Ga5Sn2 (C2/m)

Ga5Sn2 was derived from In5Sn2 (C2/m) by replacing In by Ga.

PBEsol: plane-wave DFT (VASP), gave the structure
PET-OMAD-S: machine-learned potential, relaxed for itself
r2SCAN: meta-GGA DFT (VASP), relaxed for itself

Computing times, on virtual CPUs of a shared Intel Xeon server
Method | k-points | One run
PBEsol (VASP) | 8×8×5 | 4.2 min on 1 CPU
r2SCAN (VASP) | 8×8×5 | 1.8 min on 6 CPUs
PET-OMAD-S | n/a | under 1 s on 1 CPU
One run is the wall time to compute the 7-atom cell from scratch, at fixed geometry with those k-points, plus any analysis of its bands, orbitals and charges, which differs between methods.

The cell's proportions changed by 31% as it relaxed. The density of states is a broadened average over interpolated bands, and can be 20% or more from the value at the Fermi level itself.

data_Ga5Sn2
_symmetry_space_group_name_H-M 'C2/m'
_symmetry_Int_Tables_number 12
_cell_length_a 8.81
_cell_length_b 4.996
_cell_length_c 6.65
_cell_angle_alpha 90
_cell_angle_beta 100.88
_cell_angle_gamma 90
loop_
_atom_site_label
_atom_site_fract_x
_atom_site_fract_y
_atom_site_fract_z
Ga1 0 0 0
Ga2 0.1369 0 0.422
Ga3 0.7325 0 0.1645
Sn1 0.4256 0 0.2649

Property | PBEsol | PET-OMAD-S | r2SCAN
Formation energy (eV/atom) | 0.028 | 0.045 | 0.179
Volume per atom (Å³) | 20.53 | 20.50 | 21.00
Density of states at E_F (states/eV per atom) | 0.39 | n/a | 0.38

It has no band gap in PBEsol, and the states at the Fermi level are mainly Ga p, Sn p and Ga s. GAM in the program VASP has no result, as it relaxes the crystal to another structure.

At 0 K, PET-OMAD-S finds almost no stiffness against one strain. In PBEsol it is unstable against its elements.